Relaxed structures: Ca2AuGa

One point defect at a time was put into Ca2AuGa: Ca vacancy; Au-on-Ca antisite; Ga vacancy. The perfect cell has 32 atoms. Its lattice was held, and the atoms relaxed.

Ca2AuGa (P4/mmm), relaxed in r2SCAN:
{"group": "P4/mmm", "cell": {"a": 3.595, "c": 7.421}, "sites": [["Au", "1c", 0.5, 0.5, 0], ["Ca", "2g", 0, 0, 0.2449], ["Ga", "1d", 0.5, 0.5, 0.5]]}

A neutral Ca vacancy in Ca2AuGa (P4/mmm), 32-atom cell, relaxed in r2SCAN:
{"group": "I4mm", "cell": {"a": 10.168, "c": 14.843}, "sites": [["Au", "8d", 0, 0.2701, 0.4962], ["Au", "8d", 0, 0.2926, 0.9961], ["Ca", "2a", 0, 0, 0.3897], ["Ca", "2a", 0, 0, 0.603], ["Ca", "2a", 0, 0, 0.9932], ["Ca", "4b", 0, 0.5, 0.1345], ["Ca", "4b", 0, 0.5, 0.3579], ["Ca", "8c", 0.2475, 0.2475, 0.3729], ["Ca", "8c", 0.2477, 0.2477, 0.6194], ["Ga", "8d", 0, 0.191, 0.229], ["Ga", "8d", 0, 0.191, 0.7637]]}

A neutral Ca vacancy in Ca2AuGa (P4/mmm), 32-atom cell, relaxed in PBEsol:
{"group": "I4mm", "cell": {"a": 10.095, "c": 14.601}, "sites": [["Au", "8d", 0, 0.2702, 0.4962], ["Au", "8d", 0, 0.2914, 0.9962], ["Ca", "2a", 0, 0, 0.3876], ["Ca", "2a", 0, 0, 0.6046], ["Ca", "2a", 0, 0, 0.9952], ["Ca", "4b", 0, 0.5, 0.1341], ["Ca", "4b", 0, 0.5, 0.3583], ["Ca", "8c", 0.2457, 0.2457, 0.3731], ["Ca", "8c", 0.2457, 0.2457, 0.6192], ["Ga", "8d", 0, 0.1921, 0.2245], ["Ga", "8d", 0, 0.1921, 0.7677]]}

A neutral Au-on-Ca antisite in Ca2AuGa (P4/mmm), 32-atom cell, relaxed in r2SCAN:
{"group": "I4mm", "cell": {"a": 10.168, "c": 14.843}, "sites": [["Au", "2a", 0, 0, 0.1161], ["Au", "8d", 0, 0.2708, 0.5024], ["Au", "8d", 0, 0.2802, 0.9948], ["Ca", "2a", 0, 0, 0.4011], ["Ca", "2a", 0, 0, 0.61], ["Ca", "2a", 0, 0, 0.9171], ["Ca", "4b", 0, 0.5, 0.1351], ["Ca", "4b", 0, 0.5, 0.3642], ["Ca", "8c", 0.2424, 0.2424, 0.1194], ["Ca", "8c", 0.2471, 0.2471, 0.3737], ["Ga", "8d", 0, 0.1969, 0.2451], ["Ga", "8d", 0, 0.2083, 0.7539]]}

A neutral Au-on-Ca antisite in Ca2AuGa (P4/mmm), 32-atom cell, relaxed in PBEsol:
{"group": "I4mm", "cell": {"a": 10.095, "c": 14.601}, "sites": [["Au", "2a", 0, 0, 0.1112], ["Au", "8d", 0, 0.2693, 0.5035], ["Au", "8d", 0, 0.274, 0.9969], ["Ca", "2a", 0, 0, 0.4001], ["Ca", "2a", 0, 0, 0.6126], ["Ca", "2a", 0, 0, 0.9107], ["Ca", "4b", 0, 0.5, 0.1344], ["Ca", "4b", 0, 0.5, 0.3673], ["Ca", "8c", 0.2443, 0.2443, 0.1196], ["Ca", "8c", 0.2466, 0.2466, 0.3747], ["Ga", "8d", 0, 0.1986, 0.2424], ["Ga", "8d", 0, 0.2152, 0.7534]]}

A neutral Ga vacancy in Ca2AuGa (P4/mmm), 32-atom cell, relaxed in r2SCAN:
{"group": "I4/mmm", "cell": {"a": 10.168, "c": 14.843}, "sites": [["Au", "4d", 0, 0.5, 0.25], ["Au", "4e", 0, 0, 0.249], ["Au", "8f", 0.25, 0.25, 0.25], ["Ca", "16n", 0, 0.2492, 0.3719], ["Ca", "16n", 0, 0.2508, 0.1271], ["Ga", "2b", 0, 0, 0.5], ["Ga", "4c", 0, 0.5, 0], ["Ga", "8h", 0.2484, 0.2484, 0.5]]}

A neutral Ga vacancy in Ca2AuGa (P4/mmm), 32-atom cell, relaxed in PBEsol:
{"group": "I4/mmm", "cell": {"a": 10.095, "c": 14.601}, "sites": [["Au", "4d", 0, 0.5, 0.25], ["Au", "4e", 0, 0, 0.2506], ["Au", "8f", 0.25, 0.25, 0.25], ["Ca", "16n", 0, 0.2497, 0.3713], ["Ca", "16n", 0, 0.2499, 0.1271], ["Ga", "2b", 0, 0, 0.5], ["Ga", "4c", 0, 0.5, 0], ["Ga", "8h", 0.2469, 0.2469, 0.5]]}
